Relaxed structures from a DFT study of interstitial Ta in GeO2 (P42/mnm)

They can include metastable forms and reference structures, such as a clean host or a free molecule. Learned potentials proposed many of the starting structures, and made any amorphous part.

A periodic cell (Ge78O156Ta, charge +3), relaxed in r2SCAN:
235
Lattice="0 13.235 2.8701 -13.235 0 2.8701 8.8233 4.4117 11.4803" pbc="T T T"
O -5.279 0.87 1.426
O -0.905 5.296 1.44
Ge -2.279 2.305 1.474
O -0.997 0.899 1.602
O 1.335 1.409 2.809
O -7.483 1.418 2.865
O -3.132 1.409 2.888
O -10.084 3.147 2.871
O -5.754 3.074 2.869
O -1.375 3.116 2.885
Ge -4.425 4.43 2.881
Ge -0.035 4.472 2.896
O -3.088 5.764 2.872
O 1.335 5.787 2.879
O -5.747 7.472 2.869
O -1.375 7.467 2.872
Ge -0.039 8.785 2.872
O -3.109 10.129 2.871
O -9.863 0.76 4.187
Ge -6.601 2.244 4.322
Ge -2.223 2.222 4.315
Ge 2.18 2.209 4.314
O -7.941 3.591 4.31
O -3.564 3.569 4.309
O 0.851 3.571 4.296
O -12.385 3.678 4.326
O -9.676 5.282 4.316
O -5.277 5.264 4.317
O -0.873 5.291 4.328
Ge -11.029 6.624 4.308
Ge -6.579 6.615 4.315
Ge -2.232 6.614 4.314
Ge 2.208 6.614 4.315
O -7.92 7.938 4.292
O -3.56 7.959 4.311
O 0.857 7.97 4.309
O -9.631 9.582 4.308
O -5.271 9.663 4.319
O -0.868 9.674 4.308
Ge -6.596 10.989 4.306
Ge -2.272 10.955 4.336
O -3.56 12.376 4.315
Ge -11.001 2.479 4.357
O 1.029 12.302 4.451
O -7.551 1.37 5.704
O -1.351 3.068 5.739
O 3.065 3.056 5.732
Ge -4.403 4.408 5.748
Ge -0.003 4.413 5.749
O -7.454 5.778 5.749
O 1.339 5.76 5.743
O -10.156 7.466 5.744
O -1.369 7.467 5.746
Ge -8.751 8.732 5.744
O -11.892 10.139 5.74
O -7.489 10.164 5.744
O -10.124 11.73 5.739
O -5.784 11.895 5.738
O -1.328 11.867 5.718
Ta -11.538 13.168 5.741
Ge -8.627 13.263 5.738
Ge -4.423 13.251 5.744
O -10.113 3.09 5.785
O -5.759 3.06 5.755
Ge -8.775 4.463 5.755
O -3.076 5.758 5.751
O -5.743 7.465 5.755
O 3.066 7.468 5.751
Ge -4.412 8.794 5.752
Ge -0.036 8.781 5.753
O 1.341 10.099 5.796
O -3.084 10.157 5.77
Ge -0.007 13.243 5.793
Ge -6.64 2.198 7.17
O -3.549 3.548 7.176
O -7.951 3.57 7.182
O 0.857 3.558 7.177
O 5.278 3.563 7.186
O -9.673 5.28 7.182
O -5.266 5.255 7.179
O -0.866 5.265 7.186
O 3.531 5.254 7.176
Ge -6.584 6.598 7.197
Ge -2.21 6.606 7.186
Ge 2.195 6.61 7.181
O -7.922 7.934 7.196
O 0.834 7.94 7.188
O -3.547 7.957 7.188
O -9.635 9.582 7.173
O -5.268 9.665 7.177
O -0.871 9.673 7.178
O 3.543 9.66 7.171
Ge -6.591 10.996 7.178
Ge -2.2 11.037 7.181
Ge 2.211 11.02 7.197
O -7.963 12.386 7.182
O -3.555 12.389 7.164
O 0.879 12.396 7.178
O -5.308 14.088 7.174
O -0.866 14.105 7.184
Ge -10.974 10.777 7.261
O -5.755 3.052 8.608
O -1.342 3.052 8.603
O 3.062 3.064 8.615
Ge -8.825 4.411 8.618
Ge -4.411 4.393 8.601
Ge -0.006 4.405 8.613
Ge 4.397 4.418 8.612
O -7.471 5.755 8.621
O -3.077 5.751 8.62
O 1.331 5.754 8.625
O 5.696 5.809 8.599
O -5.742 7.469 8.625
O -1.354 7.46 8.626
O 3.058 7.461 8.617
Ge -8.79 8.777 8.636
Ge -4.398 8.822 8.613
Ge -0.012 8.819 8.613
Ge 4.381 8.831 8.604
O -7.492 10.174 8.603
O -3.065 10.182 8.608
O 1.335 10.179 8.609
O -10.112 11.789 8.611
O -5.77 11.887 8.599
O -1.346 11.898 8.603
O 3.065 11.891 8.605
Ge -8.851 13.207 8.617
Ge -4.423 13.239 8.604
Ge -0.008 13.246 8.62
Ge 4.398 13.25 8.603
O -3.079 14.589 8.604
O 1.33 14.594 8.608
O -3.527 3.555 10.044
O 0.864 3.559 10.049
O -5.269 5.262 10.036
Ge -6.617 6.615 10.046
Ge -2.23 6.608 10.042
Ge 2.179 6.612 10.05
Ge 6.545 6.713 10.007
O 0.866 7.981 10.044
O -5.281 9.701 10.022
O -0.857 9.697 10.04
O 3.524 9.695 10.032
Ge -6.635 11.039 10.038
Ge -2.21 11.044 10.04
Ge 2.192 11.049 10.035
O -7.968 12.397 10.04
O -3.564 12.386 10.034
O 0.856 12.388 10.039
O 5.25 12.39 10.034
O -9.73 14.073 10.016
O -5.301 14.088 10.033
O -0.867 14.096 10.043
O 3.531 14.096 10.034
Ge -2.211 15.435 10.036
Ge 2.2 15.452 10.047
O -0.9 5.238 10.072
O 3.544 5.273 10.068
O -7.955 7.965 10.063
O -3.552 7.977 10.062
O 5.234 7.998 10.061
Ge -4.414 4.406 11.431
O -1.287 7.494 11.437
O 5.733 14.571 11.45
Ge -0.024 4.373 11.468
Ge 4.387 4.392 11.483
Ge 8.122 4.565 11.481
O 5.851 5.705 11.483
O -3.074 5.812 11.544
O 1.282 5.774 11.515
O -5.773 7.516 11.47
O 3.06 7.482 11.465
O 7.493 7.464 11.48
Ge -4.444 8.884 11.456
Ge 0.039 8.878 11.467
Ge 4.366 8.876 11.474
O -7.501 10.176 11.469
O -3.073 10.194 11.468
O 1.358 10.196 11.476
O 5.726 10.185 11.473
O -5.779 11.891 11.47
O -1.349 11.897 11.473
O 3.066 11.889 11.468
O 7.445 11.884 11.476
Ge -4.429 13.232 11.468
Ge -0.004 13.24 11.47
Ge 4.381 13.234 11.468
O -7.502 14.599 11.474
O -3.075 14.58 11.47
O 1.338 14.588 11.476
O -5.407 5.305 12.748
Ge 2.219 6.661 12.896
Ge -2.177 6.888 12.865
O 0.879 8.004 12.908
O 5.23 7.998 12.896
O -3.558 8.089 12.896
O -5.316 9.707 12.907
O -0.858 9.696 12.904
O 3.531 9.692 12.922
Ge -6.66 11.049 12.901
Ge -2.214 11.046 12.905
Ge 2.221 11.049 12.906
Ge 6.574 11.042 12.912
O -3.582 12.36 12.901
O 0.878 12.372 12.894
O 5.253 12.383 12.904
O -5.289 14.086 12.907
O -0.851 14.068 12.911
O 3.538 14.088 12.911
O 7.953 14.086 12.914
Ge -6.616 15.448 12.907
Ge -2.191 15.417 12.884
Ge 2.2 15.434 12.91
Ge 6.548 15.367 12.884
O 5.269 16.787 12.914
O -1.037 5.167 13.032
Ge -4.46 8.903 14.349
Ge 0.06 8.9 14.349
O 1.37 10.203 14.349
O -1.337 11.881 14.345
Ge -4.453 13.196 14.335
Ge 0.038 13.19 14.322
Ge 4.391 13.216 14.348
O -3.065 14.502 14.291
O -1.285 16.192 14.345
O -3.133 6.184 14.351
O -3.076 10.198 14.35
O 1.342 14.576 14.354
O 7.361 16.2 14.352
O -5.737 16.271 14.373
O 3.058 16.283 14.357
O -3.381 16.707 15.642
Ge -2.15 15.186 15.698
O -3.558 12.382 15.783
O 0.864 16.793 15.776

A periodic cell (Ge78O156Ta, charge +1), relaxed in r2SCAN:
235
Lattice="0 13.235 2.8701 -13.235 0 2.8701 8.8233 4.4117 11.4803" pbc="T T T"
O -5.277 0.851 1.433
O -0.911 5.297 1.437
Ge -2.269 2.281 1.474
O -1.017 0.871 1.611
O -7.429 1.382 2.863
O -3.143 1.413 2.898
O -5.742 3.073 2.873
O -1.373 3.1 2.898
Ge -4.419 4.429 2.886
Ge -0.039 4.459 2.894
O -7.474 5.764 2.873
O -3.085 5.769 2.871
O 1.333 5.775 2.875
O -5.751 7.461 2.881
O -1.36 7.472 2.873
Ge -4.42 8.8 2.867
Ge -0.016 8.798 2.879
O -3.094 10.139 2.872
O -1.418 11.8 2.888
O 1.23 1.38 3.04
Ta -11.376 0.207 3.053
Ge -6.595 2.232 4.323
Ge -2.22 2.207 4.326
O -12.444 3.65 4.301
O -7.963 3.553 4.303
O -3.554 3.571 4.315
O 0.861 3.593 4.316
O -9.688 5.269 4.312
O -5.28 5.26 4.319
O -0.874 5.287 4.328
Ge -11.029 6.623 4.309
Ge -6.611 6.593 4.316
Ge -2.216 6.61 4.304
Ge 2.211 6.605 4.314
O -7.943 7.937 4.299
O -3.547 7.951 4.305
O 0.866 7.959 4.313
O -9.658 9.629 4.321
O -5.256 9.642 4.316
O -0.861 9.664 4.32
Ge -6.57 10.97 4.309
Ge -2.251 10.962 4.334
O -3.537 12.378 4.317
Ge 2.19 2.192 4.354
Ge -11.168 2.343 4.372
O 1.082 12.328 4.516
O -1.343 3.06 5.75
Ge -8.827 4.404 5.741
O -7.478 5.747 5.747
O -3.071 5.755 5.737
O 1.342 5.765 5.748
O -5.75 7.449 5.746
O -10.156 7.461 5.748
O -1.352 7.461 5.738
O 3.082 7.456 5.748
Ge -8.772 8.758 5.743
Ge -4.4 8.772 5.744
O -7.457 10.135 5.742
O -1.319 11.846 5.732
O -5.73 11.856 5.735
Ge -4.409 13.239 5.749
O -10.182 3.046 5.763
O 3.074 3.046 5.757
O -5.755 3.06 5.755
Ge -4.404 4.404 5.752
Ge 0.005 4.409 5.753
Ge -0.013 8.782 5.756
O -11.89 10.146 5.764
O -3.078 10.149 5.765
O 1.362 10.089 5.805
O -10.134 11.786 5.76
Ge -8.531 13.179 5.755
Ge -0.007 13.224 5.83
O -9.601 13.871 7.109
Ge -6.629 2.192 7.179
O -7.97 3.543 7.175
O -3.545 3.549 7.181
O 0.87 3.557 7.188
O 5.282 3.561 7.188
O -5.272 5.248 7.179
O 3.532 5.243 7.173
O -9.687 5.253 7.179
O -0.854 5.257 7.185
Ge -6.6 6.586 7.186
Ge -2.196 6.594 7.16
Ge 2.21 6.607 7.182
O -7.93 7.931 7.188
O -3.534 7.945 7.175
O 0.855 7.941 7.193
O -9.635 9.6 7.181
O -5.251 9.633 7.174
O 3.554 9.639 7.184
O -0.859 9.666 7.181
Ge -6.55 10.961 7.187
Ge -2.195 11.027 7.184
Ge 2.226 11.013 7.208
O -7.837 12.303 7.202
O -3.534 12.388 7.172
O 0.863 12.35 7.226
O -0.925 14.05 7.229
O -5.297 14.074 7.182
Ge -10.977 10.829 7.264
O -1.33 3.05 8.612
O -5.755 3.054 8.607
Ge -8.82 4.402 8.616
Ge -4.41 4.393 8.611
Ge 0.013 4.397 8.623
Ge 4.406 4.416 8.612
O -7.475 5.747 8.615
O -3.071 5.748 8.577
O 1.347 5.751 8.623
O 5.684 5.817 8.595
O -5.737 7.451 8.616
O -1.336 7.462 8.592
O 3.078 7.451 8.618
Ge -8.781 8.778 8.636
Ge -4.384 8.801 8.608
Ge 0.007 8.822 8.613
Ge 4.404 8.819 8.612
O -7.464 10.147 8.617
O -3.066 10.179 8.604
O 1.359 10.166 8.625
O -5.716 11.85 8.618
O -1.337 11.88 8.615
O 3.085 11.884 8.621
Ge -8.781 13.166 8.626
Ge -4.413 13.233 8.613
Ge -0.003 13.236 8.645
Ge 4.407 13.254 8.612
O -7.497 14.583 8.594
O -3.093 14.602 8.623
O -10.061 11.762 8.65
O 1.334 14.585 8.658
O -3.526 3.548 10.041
O -5.273 5.241 10.046
Ge -6.602 6.598 10.048
Ge -2.211 6.604 9.983
Ge 6.561 6.672 10.019
O -3.535 7.996 10.042
O 0.891 7.982 10.039
O -5.292 9.68 10.012
O -0.842 9.7 10.035
O 3.538 9.685 10.041
Ge -6.617 11.029 10.046
Ge -2.2 11.048 10.039
Ge 2.212 11.047 10.048
O -3.539 12.403 10.039
O 5.261 12.394 10.043
O -9.689 14.062 10.027
O -5.291 14.083 10.044
O 0.878 3.558 10.068
O -0.859 5.249 10.051
O 3.543 5.255 10.067
Ge 2.196 6.605 10.05
O -7.936 7.958 10.063
O 5.26 7.997 10.063
O -7.925 12.389 10.067
O 0.866 12.38 10.064
O -0.867 14.088 10.064
O 3.539 14.091 10.051
Ge -2.207 15.436 10.05
Ge 2.204 15.442 10.071
O -3.042 5.818 11.394
O -1.258 7.503 11.375
Ge -4.45 8.902 11.44
O -3.091 10.243 11.443
Ge -4.35 4.428 11.472
Ge -0.028 4.392 11.494
Ge 4.407 4.396 11.489
Ge 8.281 4.543 11.5
O 1.309 5.767 11.512
O 5.784 5.752 11.495
O -5.741 7.482 11.48
O 3.08 7.473 11.469
O 7.488 7.462 11.472
Ge 0.052 8.876 11.462
Ge 4.386 8.867 11.48
O -7.497 10.18 11.474
O 1.369 10.192 11.482
O 5.724 10.199 11.479
O -5.756 11.882 11.477
O -1.337 11.897 11.48
O 3.074 11.886 11.487
O 7.455 11.896 11.479
Ge -4.415 13.234 11.475
Ge 0 13.235 11.491
Ge 4.395 13.239 11.479
O -7.49 14.597 11.489
O -3.069 14.585 11.484
O 1.341 14.585 11.5
O 5.742 14.576 11.466
O 3.072 16.292 11.499
O -5.499 5.19 12.776
Ge -2.187 6.954 12.788
O -3.503 8.247 12.846
Ge 2.232 6.652 12.9
O 0.885 7.99 12.902
O 5.251 8.005 12.907
O -5.343 9.713 12.901
O -0.857 9.703 12.886
O 3.534 9.685 12.926
Ge -2.214 11.043 12.905
Ge 2.213 11.042 12.924
Ge 6.591 11.046 12.912
Ge -6.654 11.057 12.907
O -3.56 12.38 12.912
O 0.873 12.372 12.918
O 5.261 12.38 12.91
O -5.283 14.082 12.91
O -0.854 14.076 12.925
O 3.542 14.08 12.921
O 7.961 14.083 12.924
Ge -2.192 15.429 12.905
Ge 2.204 15.436 12.928
Ge 6.584 15.394 12.892
Ge -6.602 15.452 12.92
O 5.28 16.791 12.916
O -0.938 5.163 13.04
O -3.399 6.11 13.72
O -1.326 7.557 14.306
Ge 0.01 8.848 14.341
Ge -4.465 8.903 14.329
Ge -4.432 13.216 14.346
Ge 0.015 13.21 14.346
O -3.066 14.542 14.325
O -3.087 10.217 14.358
O -1.337 11.881 14.351
O 1.357 14.56 14.363
O -1.29 16.226 14.351
O -5.71 16.255 14.366
O 3.092 16.263 14.362
Ge -2.191 15.306 15.747
O -3.38 16.798 15.729
O -3.55 12.386 15.791
O 0.916 16.752 15.763

A periodic cell (Ge78O156Ta, charge +5), relaxed in r2SCAN:
235
Lattice="0 13.235 2.8701 -13.235 0 2.8701 8.8233 4.4117 11.4803" pbc="T T T"
O -0.866 0.856 1.445
Ge -2.209 2.279 1.42
O -5.406 0.756 1.54
O -0.908 5.296 1.451
O 1.336 1.431 2.844
O -3.042 1.418 2.864
O -7.55 1.555 2.868
O -5.719 3.108 2.869
O -1.333 3.078 2.865
Ge -4.377 4.457 2.873
Ge -0.037 4.46 2.903
O -3.068 5.781 2.873
O 1.327 5.764 2.876
O -5.734 7.473 2.865
O -1.354 7.454 2.873
Ge -0.041 8.763 2.87
O -3.07 10.16 2.876
O -1.342 11.808 2.877
Ge -6.606 10.816 4.234
O 1.056 12.49 4.174
Ge -2.178 2.246 4.325
Ge 2.212 2.22 4.332
Ge -6.603 2.383 4.339
O -12.444 3.647 4.292
O -7.975 3.621 4.304
O -3.535 3.571 4.305
O 0.855 3.564 4.306
O -9.706 5.276 4.312
O -5.26 5.262 4.317
O -0.874 5.266 4.337
Ge -11.057 6.616 4.301
Ge -6.575 6.612 4.308
Ge -2.2 6.605 4.318
Ge 2.199 6.592 4.321
O -7.932 7.933 4.29
O -3.519 7.956 4.299
O 0.872 7.959 4.312
O -9.671 9.562 4.295
O -5.229 9.627 4.319
O -0.856 9.646 4.315
Ge -2.198 10.958 4.322
O -3.527 12.374 4.299
O -9.741 0.916 4.357
Ge -11.088 2.486 4.392
O -7.482 1.385 5.686
O 3.083 3.063 5.745
O -7.451 5.773 5.746
O -10.172 7.435 5.743
Ge -8.797 8.706 5.743
Ge -4.358 8.752 5.749
O -11.935 10.118 5.741
O -7.474 10.107 5.741
O -10.043 11.55 5.741
O -5.765 11.822 5.738
O -1.294 11.881 5.703
Ge -7.032 13.125 5.743
Ta -10.502 13.334 5.738
Ge -4.201 13.281 5.735
Ge 0.029 13.279 5.747
O -10.152 3.135 5.786
O -5.714 3.068 5.763
O -1.339 3.057 5.759
Ge -4.368 4.43 5.755
Ge 0.015 4.401 5.762
Ge -8.797 4.48 5.768
O 1.344 5.746 5.755
O -3.055 5.764 5.754
O 3.062 7.441 5.756
O -5.728 7.458 5.75
O -1.341 7.453 5.75
Ge -0.014 8.765 5.755
O -3.066 10.174 5.757
O 1.303 10.168 5.775
O 0.902 12.414 7.136
O -5.414 13.994 7.059
Ge -6.618 2.208 7.185
O 0.871 3.546 7.19
O -7.944 3.566 7.173
O -3.531 3.553 7.187
O 5.302 3.556 7.192
O -9.666 5.284 7.2
O -5.247 5.258 7.189
O -0.849 5.252 7.193
O 3.561 5.254 7.192
Ge -6.576 6.594 7.197
Ge -2.175 6.593 7.192
Ge 2.209 6.59 7.192
O -7.928 7.93 7.195
O -3.512 7.945 7.192
O 0.871 7.949 7.186
O -9.67 9.562 7.185
O -5.231 9.623 7.169
O -0.852 9.658 7.174
O 3.539 9.66 7.162
Ge -11.03 10.782 7.224
Ge -6.604 10.817 7.246
Ge -2.154 11.008 7.176
Ge 2.235 11.041 7.176
O -7.86 12.362 7.154
O -3.529 12.384 7.167
O -0.86 14.101 7.162
O -10.13 11.842 8.533
O -1.329 3.048 8.617
O -5.728 3.053 8.616
Ge -8.802 4.409 8.628
Ge -4.391 4.401 8.623
Ge 0.005 4.395 8.623
Ge 4.418 4.4 8.62
O -7.453 5.748 8.626
O -3.049 5.748 8.625
O 1.343 5.743 8.633
O 5.762 5.748 8.629
O -5.734 7.465 8.627
O -1.32 7.462 8.621
O 3.07 7.455 8.621
Ge -8.821 8.736 8.642
Ge -4.367 8.791 8.624
Ge 0.025 8.823 8.611
Ge 4.394 8.826 8.61
O -7.511 10.127 8.648
O -3.062 10.182 8.599
O 1.352 10.194 8.594
O -5.743 11.827 8.588
O -1.332 11.894 8.588
O 3.083 11.902 8.589
Ge -8.778 13.229 8.607
Ge -4.429 13.206 8.605
Ge 0.006 13.243 8.6
Ge 4.412 13.262 8.596
O -3.111 14.593 8.572
O 1.348 14.589 8.604
Ge -2.188 6.612 10.03
Ge 2.2 6.611 10.043
Ge 6.569 6.641 10.044
O 5.265 7.984 10.049
O -5.285 9.677 10.017
O -0.847 9.707 10.021
O 3.543 9.692 10.034
Ge -2.206 11.04 10.032
Ge 2.211 11.052 10.028
O -7.945 12.391 10.023
O -3.553 12.388 10.03
O 0.862 12.388 10.028
O 5.266 12.4 10.026
O -9.684 14.09 10.005
O -5.297 14.077 10.013
O -0.875 14.088 10.029
O 3.55 14.102 10.032
Ge -2.217 15.424 10.044
Ge 2.21 15.442 10.046
O 0.885 3.54 10.067
O -3.499 3.579 10.087
O -0.855 5.24 10.084
O 3.537 5.241 10.077
O -5.253 5.261 10.06
Ge -6.605 6.606 10.057
O -7.961 7.939 10.074
O -3.538 7.969 10.066
O 0.878 7.979 10.057
Ge -6.617 11.03 10.058
O -1.319 7.535 11.438
Ge -4.387 4.442 11.48
Ge 0.05 4.388 11.48
Ge 4.388 4.368 11.478
O -3.071 5.83 11.514
O 1.343 5.786 11.534
O 5.735 5.759 11.514
O -5.752 7.465 11.494
O 3.104 7.478 11.461
O 7.483 7.479 11.464
Ge -4.46 8.866 11.453
Ge 0.02 8.9 11.454
Ge 4.42 8.871 11.468
O -7.498 10.184 11.468
O -3.082 10.18 11.462
O 1.363 10.195 11.47
O 5.746 10.194 11.47
O -5.763 11.896 11.468
O -1.355 11.89 11.467
O 3.076 11.897 11.464
Ge -4.417 13.242 11.467
Ge -0.008 13.235 11.462
Ge 4.404 13.245 11.46
O -7.479 14.599 11.473
O -3.079 14.595 11.482
O 1.343 14.578 11.473
O 5.762 14.589 11.463
O 3.079 16.289 11.483
Ge -2.265 6.897 12.829
O -5.277 5.257 12.918
O -0.911 5.318 12.863
Ge 2.216 6.795 12.883
O 0.846 8.033 12.913
O 5.273 7.997 12.907
O -3.616 8.061 12.924
O -5.322 9.714 12.889
O -0.887 9.691 12.903
O 3.551 9.688 12.912
Ge -2.236 11.044 12.894
Ge 2.23 11.048 12.9
Ge 6.591 11.048 12.907
Ge -6.655 11.06 12.897
O -3.567 12.382 12.904
O 0.859 12.356 12.885
O 5.281 12.389 12.895
O -5.285 14.088 12.904
O -0.87 14.07 12.917
O 3.563 14.081 12.913
O 7.953 14.069 12.916
Ge -2.179 15.442 12.907
Ge 2.222 15.416 12.89
Ge 6.599 15.399 12.898
Ge -6.595 15.453 12.918
O 5.289 16.782 12.931
O -1.358 7.507 14.349
Ge -4.499 8.929 14.343
Ge 0.007 8.921 14.347
O -3.097 10.188 14.341
O 1.366 10.196 14.344
O -5.774 11.881 14.34
O -1.356 11.855 14.339
Ge -4.458 13.204 14.332
Ge -0.002 13.152 14.316
Ge 4.437 13.206 14.333
O 1.324 14.525 14.307
O -3.112 14.576 14.313
O -3.11 5.866 14.352
O -1.303 16.242 14.425
O 3.084 16.223 14.364
O -5.689 16.283 14.393
Ge 8.619 17.604 14.355
Ge -2.21 15.194 15.735
O -3.554 12.383 15.773
O 0.97 16.768 15.805
O -3.349 16.898 15.926

A periodic cell (Ge78O156Ta, charge +2, atomic moments summing to 0.9 μB), relaxed in r2SCAN:
235
Lattice="0 13.235 2.8701 -13.235 0 2.8701 8.8233 4.4117 11.4803" pbc="T T T"
O -5.284 0.87 1.428
O -0.906 5.3 1.441
Ge -2.281 2.305 1.473
O -1.001 0.901 1.596
O 1.334 1.413 2.815
O -7.482 1.422 2.866
O -3.133 1.41 2.889
O -10.083 3.149 2.871
O -5.752 3.078 2.869
O -1.374 3.117 2.886
Ge -4.425 4.433 2.881
Ge -0.037 4.475 2.897
O -3.09 5.768 2.872
O 1.335 5.789 2.88
O -5.746 7.474 2.869
O -1.375 7.471 2.872
Ge -0.039 8.789 2.871
O -3.11 10.133 2.871
O -9.856 0.766 4.188
Ge -6.6 2.248 4.323
Ge -2.223 2.224 4.316
Ge 2.18 2.212 4.317
O -7.939 3.594 4.31
O -3.562 3.571 4.308
O 0.851 3.575 4.297
O -12.386 3.682 4.329
O -9.676 5.286 4.316
O -5.278 5.266 4.317
O -0.876 5.295 4.329
Ge -11.029 6.627 4.308
Ge -6.578 6.617 4.315
Ge -2.232 6.617 4.313
Ge 2.208 6.617 4.316
O -7.917 7.938 4.292
O -3.56 7.962 4.311
O 0.857 7.972 4.31
O -9.627 9.581 4.308
O -5.271 9.664 4.318
O -0.869 9.678 4.308
Ge -6.594 10.991 4.305
Ge -2.272 10.959 4.336
O -3.56 12.378 4.316
Ge -11.003 2.48 4.36
O 1.04 12.31 4.452
O -7.55 1.375 5.705
O -1.35 3.071 5.741
O 3.067 3.059 5.735
Ge -4.402 4.411 5.748
Ge -0.003 4.417 5.75
O -7.454 5.78 5.749
O 1.338 5.763 5.743
O -10.155 7.468 5.745
O -1.369 7.471 5.745
Ge -8.748 8.734 5.744
O -11.889 10.138 5.739
O -7.488 10.165 5.744
O -10.112 11.727 5.736
O -5.781 11.897 5.738
O -1.328 11.868 5.718
Ta -11.523 13.174 5.73
Ge -8.618 13.259 5.739
Ge -4.423 13.252 5.745
O -10.111 3.096 5.788
O -5.756 3.063 5.756
Ge -8.775 4.465 5.757
O -3.078 5.762 5.751
O -5.741 7.467 5.755
O 3.067 7.471 5.751
Ge -4.412 8.797 5.752
Ge -0.035 8.786 5.753
O 1.338 10.104 5.794
O -3.086 10.159 5.771
Ge -0.006 13.247 5.793
Ge -6.64 2.202 7.172
Ge -2.211 2.203 7.166
O -7.95 3.573 7.184
O -3.547 3.551 7.175
O 0.859 3.561 7.177
O 5.279 3.566 7.186
O -9.674 5.284 7.183
O -5.266 5.257 7.179
O -0.867 5.269 7.186
O 3.53 5.258 7.176
Ge -6.583 6.6 7.198
Ge -2.209 6.609 7.185
Ge 2.196 6.614 7.18
O -7.92 7.936 7.197
O 0.836 7.944 7.188
O -3.547 7.96 7.188
O -9.635 9.585 7.173
O -5.269 9.667 7.178
O -0.872 9.675 7.178
O 3.542 9.663 7.169
Ge -6.59 10.998 7.179
Ge -2.2 11.039 7.182
Ge 2.211 11.023 7.197
O -7.953 12.386 7.187
O -3.553 12.39 7.165
O 0.88 12.398 7.181
O -5.309 14.09 7.176
O -0.869 14.108 7.186
Ge -10.973 10.784 7.26
O -5.753 3.055 8.609
O -1.34 3.055 8.602
O 3.064 3.065 8.615
Ge -8.825 4.415 8.619
Ge -4.41 4.395 8.6
Ge -0.005 4.408 8.612
Ge 4.396 4.421 8.612
O -7.471 5.758 8.621
O -3.078 5.753 8.617
O 1.329 5.757 8.623
O 5.696 5.81 8.599
O -5.741 7.472 8.625
O -1.352 7.464 8.624
O 3.059 7.465 8.615
Ge -8.789 8.78 8.636
Ge -4.398 8.824 8.614
Ge -0.011 8.822 8.613
Ge 4.38 8.835 8.604
O -7.492 10.176 8.604
O -3.067 10.184 8.609
O 1.334 10.182 8.609
O -10.108 11.79 8.613
O -5.766 11.888 8.601
O -1.345 11.9 8.604
O 3.066 11.894 8.606
Ge -8.851 13.21 8.617
Ge -4.423 13.24 8.606
Ge -0.008 13.247 8.621
Ge 4.398 13.251 8.603
O -3.082 14.591 8.605
O 1.329 14.596 8.61
O -3.527 3.557 10.042
O 0.868 3.56 10.047
O -5.271 5.265 10.035
Ge -6.617 6.618 10.047
Ge -2.229 6.611 10.039
Ge 2.18 6.615 10.048
Ge 6.542 6.713 10.01
O 0.867 7.983 10.043
O -5.283 9.704 10.022
O -0.858 9.7 10.04
O 3.522 9.698 10.031
Ge -6.635 11.041 10.039
Ge -2.21 11.046 10.041
Ge 2.193 11.051 10.035
O -7.965 12.4 10.041
O -3.561 12.387 10.035
O 0.857 12.389 10.041
O 5.252 12.393 10.034
O -9.729 14.078 10.018
O -5.302 14.091 10.033
O -0.869 14.098 10.043
O 3.53 14.098 10.034
Ge 2.2 15.453 10.048
O -0.899 5.242 10.069
O 3.539 5.273 10.065
O -7.953 7.968 10.063
O -3.551 7.98 10.062
O 5.234 8.003 10.059
Ge -4.414 4.41 11.431
O -1.287 7.497 11.437
O 5.732 14.573 11.449
Ge -0.022 4.375 11.466
Ge 4.387 4.398 11.483
Ge 8.14 4.564 11.481
O 5.832 5.719 11.483
O -3.075 5.816 11.54
O 1.282 5.779 11.513
O -5.772 7.517 11.471
O 3.062 7.484 11.464
O 7.488 7.471 11.481
Ge -4.445 8.886 11.456
Ge 0.039 8.88 11.466
Ge 4.365 8.878 11.473
O -7.502 10.179 11.469
O -3.073 10.193 11.468
O 1.358 10.198 11.476
O 5.725 10.188 11.473
O -5.779 11.894 11.471
O -1.347 11.898 11.474
O 3.067 11.891 11.468
O 7.445 11.886 11.476
Ge -4.429 13.235 11.467
Ge -0.004 13.242 11.47
Ge 4.381 13.236 11.467
O -7.504 14.601 11.474
O -3.076 14.581 11.469
O 1.338 14.589 11.476
O -5.41 5.307 12.755
Ge 2.22 6.663 12.896
Ge -2.179 6.889 12.868
O 0.879 8.005 12.91
O 5.23 8.004 12.897
O -3.559 8.091 12.896
O -5.317 9.711 12.906
O -0.859 9.698 12.904
O 3.529 9.694 12.922
Ge -2.214 11.047 12.906
Ge 6.574 11.045 12.911
Ge -6.66 11.052 12.901
Ge 2.221 11.052 12.906
O -3.581 12.361 12.899
O 0.879 12.372 12.893
O 5.253 12.385 12.904
O -5.291 14.087 12.906
O -0.851 14.07 12.91
O 3.538 14.09 12.912
O 7.953 14.089 12.911
Ge -2.191 15.42 12.883
Ge 2.2 15.436 12.91
Ge 6.548 15.371 12.884
Ge -6.617 15.45 12.907
O 5.269 16.79 12.914
O -1.033 5.171 13.029
Ge 0.06 8.901 14.35
O 1.37 10.206 14.35
O -1.336 11.882 14.345
Ge -4.452 13.198 14.333
Ge 0.04 13.191 14.322
Ge 4.391 13.219 14.348
O -3.065 14.501 14.288
O -1.279 16.192 14.342
O -3.137 6.189 14.357
Ge -4.461 8.905 14.35
O -3.075 10.199 14.35
O 1.343 14.576 14.353
O 7.358 16.207 14.351
O -5.737 16.275 14.372
O 3.061 16.285 14.356
O -3.371 16.705 15.636
Ge -2.147 15.182 15.693
O -3.558 12.384 15.783
O 0.873 16.793 15.772
